Relaxed structures: SiGe

One point defect at a time was put into SiGe: Ge-on-Si antisite; Si-on-Ge antisite; Li interstitial. The perfect cell has 32 atoms. Its lattice was held, and the atoms relaxed.

A neutral Ge-on-Si antisite in SiGe (Pmma), 32-atom cell, relaxed in PBE (GPAW):
{"group": "Fmm2", "cell": {"a": 15.86, "b": 15.898, "c": 11.212}, "sites": [["Ge", "4a", 0, 0, 0.747], ["Ge", "8c", 0, 0.1246, 0.3719], ["Ge", "8c", 0, 0.1272, 0.8741], ["Ge", "16e", 0.1253, 0.1253, 0.0038], ["Ge", "16e", 0.1254, 0.1253, 0.5026], ["Ge", "16e", 0.2498, 0.1252, 0.8714], ["Si", "4a", 0, 0, 0.2469], ["Si", "8b", 0.25, 0.25, 0.2469], ["Si", "8c", 0, 0.2494, 0.247], ["Si", "8d", 0.1246, 0, 0.1281], ["Si", "8d", 0.1273, 0, 0.6258], ["Si", "8d", 0.2493, 0, 0.2468], ["Si", "16e", 0.1252, 0.2499, 0.6284]]}

A neutral Si-on-Ge antisite in SiGe (Pmma), 32-atom cell, relaxed in PBE (GPAW):
{"group": "Fmm2", "cell": {"a": 15.86, "b": 15.898, "c": 11.212}, "sites": [["Ge", "4a", 0, 0, 0.7532], ["Ge", "8b", 0.25, 0.25, 0.2532], ["Ge", "8c", 0, 0.2494, 0.2532], ["Ge", "8d", 0.1228, 0, 0.1241], ["Ge", "8d", 0.1253, 0, 0.6218], ["Ge", "8d", 0.2495, 0, 0.2532], ["Ge", "16e", 0.1248, 0.2498, 0.6214], ["Si", "4a", 0, 0, 0.2533], ["Si", "8c", 0, 0.1227, 0.3758], ["Si", "8c", 0, 0.1253, 0.8781], ["Si", "16e", 0.1247, 0.1247, 0.9976], ["Si", "16e", 0.1248, 0.1246, 0.4963], ["Si", "16e", 0.2498, 0.1248, 0.8784]]}

A neutral Li interstitial in SiGe (Pmma), 32-atom cell, relaxed in PBE (GPAW):
{"group": "Fmm2", "cell": {"a": 15.86, "b": 15.898, "c": 11.212}, "sites": [["Ge", "8c", 0, 0.1248, 0.3725], ["Ge", "8c", 0, 0.1294, 0.867], ["Ge", "16e", 0.1251, 0.125, 0.5038], ["Ge", "16e", 0.1259, 0.1256, 0.0037], ["Ge", "16e", 0.2496, 0.1253, 0.3715], ["Li", "4a", 0, 0, 0.9983], ["Si", "4a", 0, 0, 0.2482], ["Si", "4a", 0, 0, 0.7453], ["Si", "8b", 0.25, 0.25, 0.2466], ["Si", "8c", 0, 0.2468, 0.2432], ["Si", "8d", 0.1247, 0, 0.628], ["Si", "8d", 0.1284, 0, 0.1328], ["Si", "8d", 0.2474, 0, 0.7491], ["Si", "16e", 0.1255, 0.2497, 0.6284]]}
